Relaxed structures: HfN

Films of HfN with (110) faces were cut to different thicknesses. Each has the bulk's composition, and bare surfaces. The in-plane lattice was held at the bulk's, and all atoms relaxed.

The (110) surface of HfN (Fm-3m), 8.0 Å film, relaxed in PBE (VASP):
10
Lattice="3.2065 0 0 0 4.5346 0 0 0 19.413" pbc="T T F"
Hf 1.603 0 6.583
N 1.603 2.267 6.598
Hf 0 2.267 8.009
N 0 0 8.06
Hf 1.603 0 9.706
N 1.603 2.267 9.706
N 0 0 11.353
Hf 0 2.267 11.404
Hf 1.603 0 12.83
N 1.603 2.267 12.815
